Monoclinic Sr3CoO6 from first principles

Sr3CoO6 was modelled from Sr3IrO6 (P21/c) by replacing Ir by Co.

The geometry is from r2SCAN (VASP, 520 eV cutoff) under symmetry constraints. Values from PBEsol (VASP) follow a separate relaxation.

Computing times, on virtual CPUs of a shared Intel Xeon server
Method | k-points | One run
r2SCAN (VASP) | 6×5×4 | 21 min on 16 CPUs
PBEsol (VASP) | 6×5×4 | 3.8 min on 16 CPUs
HSE06 (VASP) | 4×3×2 | 81 min on 16 CPUs
One run is the wall time to compute the 20-atom cell from scratch, at fixed geometry with those k-points, plus any analysis of its bands, orbitals and charges, which differs between methods.

r2SCAN tends to overstate a metal's moments. r2SCAN often misses the gap of magnetic compounds like this one. Bulk Sr3CoO6 was computed with parallel spins. At its relaxed geometry under PBEsol, one antiparallel start ends about 65 meV per magnetic atom higher, and no other order was tried.

The crystal is monoclinic (P21/c). Its primitive cell in fractional coordinates:
a, b, c = 5.768, 5.936, 9.903 Å; α, β, γ = 90°, 124.56°, 90°
O 0.2019 0.5305 0.7883
O 0.7981 0.4695 0.2117
O 0.7981 0.0305 0.7117
O 0.2019 0.9695 0.2883
O 0.289 0.1774 0.5398
O 0.711 0.8226 0.4602
O 0.711 0.6774 0.9602
O 0.289 0.3226 0.0398
O 0.3756 0.7395 0.5548
O 0.6244 0.2605 0.4452
O 0.6244 0.2395 0.9452
O 0.3756 0.7605 0.0548
Sr 0 0.5 0.5
Sr 0 0 0
Sr 0.2674 0.5503 0.2513
Sr 0.7326 0.4497 0.7487
Sr 0.7326 0.0503 0.2487
Sr 0.2674 0.9497 0.7513
Co 0.5 0.5 0
Co 0.5 0 0.5

Method | Formation energy (eV/atom) | Spin moment per atom (μB) | Volume per atom (Å³)
r2SCAN | −2.113 | 0.30 | 13.96
PBEsol | −1.990 | 0.30 | 13.66

It has no band gap in r2SCAN, and the states at the Fermi level are mainly O p and Co d. PBEsol+DMFT in the program w2dynamics has no result, as its self-consistent loop didn't settle.

At 0 K, the machine-learned potential PET-OMat-S finds a vibration that is very soft or unstable.